Relaxed structures: HfCr3C2N2

In HfCr3C2N2, every Hf atom was replaced by Ti or Nb. Each began in the structure of HfCr3C2N2, and the atoms and the lattice relaxed within its symmetry.

TiCr3C2N2 (C2/m), relaxed in PBEsol:
{"group": "C2/m", "cell": {"a": 11.376, "b": 2.744, "c": 4.751, "beta": 114.47}, "sites": [["C", "4i", 0.1283, 0, 0.471], ["Cr", "2d", 0, 0.5, 0.5], ["Cr", "4i", 0.2495, 0, 0.2605], ["N", "4i", 0.1283, 0.5, 0.956], ["Ti", "2a", 0, 0, 0]]}

NbCr3C2N2 (C2/m), relaxed in PBEsol:
{"group": "C2/m", "cell": {"a": 11.608, "b": 2.766, "c": 4.779, "beta": 113.95}, "sites": [["C", "4i", 0.1297, 0, 0.4763], ["Cr", "2d", 0, 0.5, 0.5], ["Cr", "4i", 0.2485, 0.5, 0.7368], ["N", "4i", 0.1328, 0.5, 0.9561], ["Nb", "2a", 0, 0, 0]]}

NbCr3C2N2 (C2/m), relaxed in HSE06:
{"group": "C2/m", "cell": {"a": 11.542, "b": 2.778, "c": 4.769, "beta": 113.87}, "sites": [["C", "4i", 0.1288, 0, 0.4798], ["Cr", "2d", 0, 0.5, 0.5], ["Cr", "4i", 0.249, 0.5, 0.7296], ["N", "4i", 0.1342, 0.5, 0.9649], ["Nb", "2a", 0, 0, 0]]}

TiCr3C2N2 (C2/m), held on the lattice of HfCr3C2N2, relaxed in r2SCAN:
{"group": "C2/m", "cell": {"a": 11.56, "b": 2.866, "c": 4.911, "beta": 114.29}, "sites": [["C", "4i", 0.1285, 0, 0.4721], ["Cr", "2d", 0, 0.5, 0.5], ["Cr", "4i", 0.2496, 0.5, 0.7301], ["N", "4i", 0.1271, 0.5, 0.9589], ["Ti", "2a", 0, 0, 0]]}

TiCr3C2N2 (C2/m), held on the lattice of HfCr3C2N2, relaxed in PBEsol:
{"group": "C2/m", "cell": {"a": 11.562, "b": 2.834, "c": 4.856, "beta": 114.19}, "sites": [["C", "4i", 0.1288, 0, 0.4718], ["Cr", "2d", 0, 0.5, 0.5], ["Cr", "4i", 0.2498, 0.5, 0.736], ["N", "4i", 0.1275, 0.5, 0.9566], ["Ti", "2a", 0, 0, 0]]}

TiCr3C2N2 (C2/m), held on the lattice of HfCr3C2N2, relaxed in HSE06:
{"group": "C2/m", "cell": {"a": 11.522, "b": 2.846, "c": 4.863, "beta": 114.18}, "sites": [["C", "4i", 0.1281, 0, 0.4765], ["Cr", "2d", 0, 0.5, 0.5], ["Cr", "4i", 0.2497, 0, 0.276], ["N", "4i", 0.1277, 0.5, 0.9654], ["Ti", "2a", 0, 0, 0]]}
